Monoclinic Sn8Ge3Pb5 from first principles

Sn8Ge3Pb5 was derived from Sn8Ge3Si5 (Pm; itself made from Sn by substitution) by replacing Si by Pb.

The geometry is from r2SCAN (VASP, 520 eV cutoff) under symmetry constraints. Single-point runs followed with SG4 (VASP). Values from the machine-learned potential PET-OMAD-S follow a separate relaxation.

Computing times, on virtual CPUs of a shared Intel Xeon server
Method | k-points | One run
r2SCAN (VASP) | 4×7×3 | 5.8 min on 16 CPUs
SG4 (VASP) | 4×7×3 | 4.2 min on 12 CPUs
PET-OMAD-S | n/a | under 1 s on 1 CPU
One run is the wall time to compute the 16-atom cell from scratch, at fixed geometry with those k-points, plus any analysis of its bands, orbitals and charges, which differs between methods.

SG4 is a GGA for solids, built on the semiclassical atom's expansion to fourth order. The density of states is a broadened average over interpolated bands, and can be 20% or more from the value at the Fermi level itself.

Monoclinic, Pm (No. 6), with a = 9.263 Å, b = 4.582 Å, c = 13.929 Å, β = 109.4°
Pb 1a (0.869, 0, 0.7357), 1b (0.008, 1/2, 0.5068), 1a (0.372, 0, 0.7487), 1b (0.732, 1/2, 0.9868), 1a (0.812, 0, 0.1321)
Ge 1a (0.558, 0, 0.6269), 1a (0.067, 0, 0.6244), 1b (0.428, 1/2, 0.8689)
Sn 1a (0.136, 0, 0.2495), 1b (0.197, 1/2, 0.3770), 1b (0.502, 1/2, 0.5152), 1b (0.941, 1/2, 0.8706), 1b (0.258, 1/2, 0.9918), 1a (0.317, 0, 0.1198), 1a (0.620, 0, 0.2595), 1b (0.684, 1/2, 0.3861)

Property | r2SCAN | PET-OMAD-S | SG4
Formation energy (eV/atom) | 0.122 | 0.140 | n/a
Volume per atom (Å³) | 34.86 | 34.33 | n/a
Bulk modulus (GPa) | n/a | 38 | n/a
Density of states within 0.4 eV of E_F (states/eV per atom) | 0.16 | n/a | 0.20

It has no band gap in r2SCAN, and the states at the Fermi level are mainly Sn p and Pb p.

At 0 K, PET-OMAD-S finds no imaginary vibration in a supercell of 32 atoms. In r2SCAN it is unstable against its elements.